Tetragonal SnGe2Si13 from first principles

The starting structure is that of GeSi7 (P-43m), with 1/14 of the Si replaced by Sn in one ordered arrangement.

Method
VASP relaxed the cell in r2SCAN, with PBE PAW potentials (Si, Ge_d, Sn_d), a 520 eV cutoff, Gaussian smearing of 0.1 eV. That geometry also served for the hybrid HSE06 (VASP). A copy was also relaxed with PBEsol (VASP).

Computing times, on virtual CPUs of a shared AMD EPYC server
Method | k-points | One run
r2SCAN (VASP) | 6×6×3 | not given
PBEsol (VASP) | 6×6×3 | not given
TASK (GPAW) | 6×6×3 | 7.9 min on 4 CPUs
B1WC (VASP) | 3×3×2 | not given
HSE06 (VASP) | 6×6×4 | not given
One run is the wall time to compute the 16-atom cell from scratch, at fixed geometry with those k-points, plus any analysis of its bands, orbitals and charges, which differs between methods. HSE06 (VASP) takes its exact exchange from every second k-point along each axis.

Structure
data_SnGe2Si13
_symmetry_space_group_name_H-M 'P-42m'
_symmetry_Int_Tables_number 111
_cell_length_a 5.533
_cell_length_b 5.533
_cell_length_c 11.072
_cell_angle_alpha 90
_cell_angle_beta 90
_cell_angle_gamma 90
loop_
_atom_site_label
_atom_site_fract_x
_atom_site_fract_y
_atom_site_fract_z
Si1 0.2384 0.2384 0.1352
Si2 0 0.5 0.2553
Si3 0.2552 0.2552 0.6236
Si4 0.5 0.5 0.5
Ge1 0 0 0
Ge2 0 0 0.5
Sn1 0.5 0.5 0

Stability
At 0 K, PBEsol finds no imaginary vibration at the zone centre. In r2SCAN it is unstable against its elements.

Properties
Method | Band gap (eV) | Formation energy (eV/atom) | Volume per atom (Å³) | Bulk modulus (GPa)
r2SCAN | 0.50 | 0.042 | 21.19 | 89
HSE06 | 0.89 | n/a | n/a | n/a
PBEsol | 0.20 | 0.037 | 21.11 | 86

In r2SCAN the gap is direct; the valence edge is mainly Si p; the conduction edge is mainly Si p and Ge s. The tight-binding model GFN1-xTB disagrees on the volume per atom, giving 22.78 Å³.